Relaxed structures: WMoS2Te2

In WMoS2Te2 at 6 GPa, every Mo atom was replaced by Ti, Sn or Re. Each began in the structure of WMoS2Te2, and the atoms and the lattice relaxed at 6 GPa within its symmetry.

WTiS2Te2 (P-6m2), at 6 GPa, spin-polarized, relaxed in PBE+D3(BJ) (VASP):
{"group": "P-6m2", "cell": {"a": 3.186, "c": 12.847}, "sites": [["S", "2i", "2/3", "1/3", 0.3791], ["Te", "2h", "1/3", "2/3", 0.1588], ["Ti", "1e", "2/3", "1/3", 0], ["W", "1d", "1/3", "2/3", 0.5]]}

WSnS2Te2 (P-6m2), at 6 GPa, relaxed in PBE+D3(BJ) (VASP):
{"group": "P-6m2", "cell": {"a": 3.135, "c": 14.639}, "sites": [["S", "2i", "2/3", "1/3", 0.3925], ["Sn", "1e", "2/3", "1/3", 0], ["Te", "2h", "1/3", "2/3", 0.1946], ["W", "1d", "1/3", "2/3", 0.5]]}

WReS2Te2 (P-6m2), at 6 GPa, relaxed in PBE+D3(BJ) (VASP):
{"group": "P-6m2", "cell": {"a": 3.187, "c": 12.567}, "sites": [["Re", "1e", "2/3", "1/3", 0], ["S", "2i", "2/3", "1/3", 0.3762], ["Te", "2h", "1/3", "2/3", 0.1563], ["W", "1d", "1/3", "2/3", 0.5]]}
